Orthorhombic Ho2Co3GaSn4 from first principles

The starting structure is that of Ho2Rh3Sn5 (Cmc21), with Rh replaced by Co, and the Sn on one of its sites replaced by Ga.

VASP relaxed the atoms and the lattice in PBE, with PBE PAW potentials (Co, Ga_d, Sn_d, Ho_3), a 520 eV cutoff, Gaussian smearing of 0.1 eV and 6×4×6 k-points along the computed cell's own vectors. The spins are collinear and spin–orbit coupling is left out, so no moment has an orbital part. An atom's moment is the part within a sphere round it, so the atoms' moments needn't add up to the cell's.

Computing times, on virtual CPUs of a shared Intel Xeon server
Method | k-points | Work | Runs | Total CPU time
PBE (VASP) | 6×4×6 | 1 cell of 20 atoms, relaxed | 4 | 12 h
A total includes any relaxation, mostly from another method's geometry, and further runs for band edges, spin states, other properties or references, whose cells and meshes can differ.

The 4f electrons of Ho are frozen in the core, as in Ho³⁺, so no computed moment includes theirs. By Hund's rules the free ion has 10 μB, from spin and orbit together, and a crystal's field can lower that. The PBE formation energy is against the pure elements, each relaxed by the same method, and has no fitted corrections. In a test on known compounds, such values lay typically 0.05 eV per atom from measured enthalpies, and over 0.18 in one case of ten. It doesn't show whether the crystal is stable against other compounds.

The crystal is orthorhombic, Cmc21 (No. 36), with a = 4.248 Å, b = 25.670 Å, c = 6.977 Å. These and the sites are of the conventional cell, and the computed one has 20 atoms.

Element | Site | Position | Spin moment in PBE, without the 4f electrons of Ho (μB)
Co | 4a | 0, 0.0484, 0.0121 | 0.00
Co | 4a | 0, 0.2259, 0.7740 | 0.00
Co | 4a | 0, 0.6082, 0.4807 | 0.00
Ga | 4a | 0, 0.2855, 0.4749 | 0.00
Sn | 4a | 0, 0.1243, 0.7461 | 0.00
Sn | 4a | 0, 0.2935, 0.0609 | 0.00
Sn | 4a | 0, 0.5973, 0.1022 | 0.00
Sn | 4a | 0, 0.0500, 0.3982 | 0.00
Ho | 4a | 0, 0.1757, 0.2482 | 0.00
Ho | 4a | 0, 0.4754, 0.2306 | 0.00

Property | Method and value
Net spin moment of the 20-atom cell, without the 4f electrons of Ho | PBE gives 0.00 μB
Formation energy | PBE gives −0.389 eV/atom
Volume | PBE gives 19.02 Å³ per atom

In PBE the state given has no atom with a moment of 0.1 μB or more, and no gap or one of under 0.1 eV. Its spins started with sizes of 2.5 μB on Co. The crystal was first relaxed from a start with parallel spins, and two other patterns of signs were then tried at that geometry. Both ended with much the same moments as the first. An order that wasn't tried may lie lower. The relaxation kept the symmetry of the atoms and their starting spins. Any distortions of under 0.02 Å were then averaged out.